Ta2NbN3 (R32)

Ta2NbN3 was modelled from TaN (P-6m2) by replacing 33.3% of the Ta by Nb in an ordered pattern.

Method
Structure relaxed by PBE in our DFT code. Relaxed separately: r2SCAN+D3(BJ)-ATM+SOC (our DFT code), the machine-learned potential MACE-MPA-0 and AM05 (VASP).

Computing times, on virtual CPUs of a shared Intel Xeon (Granite Rapids) server
Method | k-points | One run
PBE (our DFT code) | 9×9×9 | 39 s on 1 CPU
AM05 (VASP) | 9×9×9 | not given
r2SCAN+D3(BJ)-ATM+SOC (our DFT code) | 9×9×9 | 2.9 min on 2 CPUs
HSE06 (our DFT code) | 5×5×5 | 2.3 min on 1 CPU
MACE-MPA-0 | n/a | under 1 s on 1 CPU
One run is the wall time to compute the 6-atom cell from scratch, at fixed geometry with those k-points, plus any analysis of its bands, orbitals and charges, which differs between methods.

Properties
Formation energy (eV/atom): PBE gives −1.135, r2SCAN+D3(BJ)-ATM+SOC gives −1.379, MACE-MPA-0 gives −1.094
Volume per atom (Å³): PBE gives 10.93, r2SCAN+D3(BJ)-ATM+SOC gives 10.74, MACE-MPA-0 gives 10.91, AM05 gives 10.66
Bulk modulus (GPa): PBE gives 330, MACE-MPA-0 gives 407
Shear modulus (GPa): PBE gives 232, MACE-MPA-0 gives 172

It has no band gap in PBE.

Stability
At 0 K, PBE finds no imaginary vibration at the zone centre. Its PBE energy of mixing from TaN and NbN in the P-6m2 structure is −3 meV/atom.

Structure
The crystal is trigonal (R32). Its primitive cell in extended XYZ format, in Å:
6
Lattice="1.477 -2.5582 -2.8929 -2.9539 0 -2.8929 1.477 2.5582 -2.8929" pbc="T T T"
N -1.464 0.845 -2.893
N 1.464 0.845 -2.893
N 0 -1.69 -2.893
Nb 0 0 -7.232
Ta 0 0 -1.441
Ta 0 0 -4.345

Ta has 6 N at 2.23 to 2.24 Å; Nb has 6 N at 2.24 Å.